Computed properties of ScPtAu7 (Imm2)

ScPtAu7 was built from TiPt8 (I4/mmm) by replacing 87.5% of the Pt by Au in an ordered pattern, then replacing Ti by Sc.

r2SCAN: meta-GGA DFT, gave the structure
HSE06: hybrid DFT, relaxed for itself
PBEsol: plane-wave DFT, relaxed for itself
SevenNet-0: machine-learned potential, relaxed for itself

Computing times, on virtual CPUs of a shared AMD EPYC server
Method | k-points | One run
r2SCAN | 8×8×8 | 4.4 min on 1 CPU
PBEsol | 8×8×8 | 2.9 min on 1 CPU
HSE06 | 8×8×8 | 1.9 min on 16 CPUs
SevenNet-0 | n/a | under 1 s on 1 CPU
One run is the wall time to compute the 9-atom cell from scratch, at fixed geometry with those k-points, plus any analysis of its bands, orbitals and charges, which differs between methods.

HSE06 tends to make a metal's bands too wide and its moments too large, so a GGA is often nearer to measurement. The density of states is a broadened average over interpolated bands, and can be 20% or more from the value at the Fermi level itself.

Property | r2SCAN | HSE06 | PBEsol | SevenNet-0
Formation energy (eV/atom) | −0.310 | −0.311 | −0.301 | −0.334
Volume per atom (Å³) | 17.42 | 17.45 | 16.93 | 17.91
Bulk modulus (GPa) | 153 | n/a | 171 | 132
Density of states at E_F (states/eV per atom) | 0.40 | 0.31 | 0.44 | n/a
Shear modulus (GPa) | 18 | n/a | n/a | 12
Debye temperature from elasticity (K) | 132 | n/a | n/a | 111
Highest phonon at Γ (cm⁻¹) | n/a | n/a | 222 | 191

It has no band gap in r2SCAN. It has none in HSE06 either.

At 0 K, PBEsol finds no imaginary vibration at the zone centre.

data_ScPtAu7
_symmetry_space_group_name_H-M 'Imm2'
_symmetry_Int_Tables_number 44
_cell_length_a 4.206
_cell_length_b 8.62
_cell_length_c 8.65
_cell_angle_alpha 90
_cell_angle_beta 90
_cell_angle_gamma 90
loop_
_atom_site_label
_atom_site_fract_x
_atom_site_fract_y
_atom_site_fract_z
Sc1 0 0 0.9904
Au1 0 0.334 0.334
Au2 0 0.3356 0.6626
Au3 0 0.3341 0.0027
Au4 0 0 0.3324
Pt1 0 0 0.6786